Computed properties of Cu2Se3 (Immm)

This crystal was derived from Ag2Te3 (Immm) by replacing Te by Se, then replacing Ag by Cu.

How was it computed?
r2SCAN: meta-GGA DFT (our DFT code), gave the structure
HSE06: hybrid DFT (our DFT code), relaxed for itself
PBEsol: plane-wave DFT (our DFT code), relaxed for itself
MACE-MPA-0: machine-learned potential, relaxed for itself

Computing times, on virtual CPUs of a shared AMD EPYC server
Method | k-points | One run
r2SCAN (our DFT code) | 14×14×14 | 87 s on 2 CPUs
r2SCAN (VASP) | 14×14×14 | not given
PBEsol (our DFT code) | 14×14×14 | 1.8 min on 1 CPU
TM (VASP) | 14×14×14 | not given
r2SCAN+SOC (our DFT code) | 14×14×14 | 69 s on 8 CPUs
HSE03+SOC (our DFT code) | 8×8×8 | 2 min on 16 CPUs
HSE06 (our DFT code) | 13×13×13 | 70 s on 16 CPUs
MACE-MPA-0 | n/a | under 1 s on 1 CPU
One run is the wall time to compute the 5-atom cell from scratch, at fixed geometry with those k-points, plus any analysis of its bands, orbitals and charges, which differs between methods.

A machine-learned potential finds that this structure, once disturbed, distorts and gains at least 64 meV per atom. HSE06 tends to make a metal's bands too wide and its moments too large, so a GGA is often nearer to measurement. The density of states is a broadened average over interpolated bands, and can be 20% or more from the value at the Fermi level itself.

Where are the atoms?
The crystal is orthorhombic (Immm). Its primitive cell in extended XYZ format, in Å:
5
Lattice="2.9587 0 0 -1.4793 3.688 4.4962 1.4793 -3.688 4.4962" pbc="T T T"
Cu 1.479 -1.711 4.496
Cu 1.479 1.711 4.496
Se 1.479 0 0
Se 1.479 0 2.863
Se 1.479 0 6.13

What does the calculation predict?
Method | Formation energy (eV/atom) | Volume per atom (Å³) | Bulk modulus (GPa) | Density of states at E_F (states/eV per atom)
r2SCAN | 0.047 | 19.62 | n/a | 0.34
HSE06 | 0.034 | 19.39 | n/a | 0.20
PBEsol | 0.046 | 18.90 | n/a | 0.33
MACE-MPA-0 | 0.037 | 19.94 | 60 | n/a

It has no band gap in r2SCAN, and the states at the Fermi level are mainly Se p and Cu d. It has none in HSE06 either.

What is known of its stability?
At 0 K, MACE-MPA-0 finds it unstable, with imaginary vibration in a supercell of 80 atoms (down to 81i cm⁻¹). In r2SCAN it is unstable against its elements.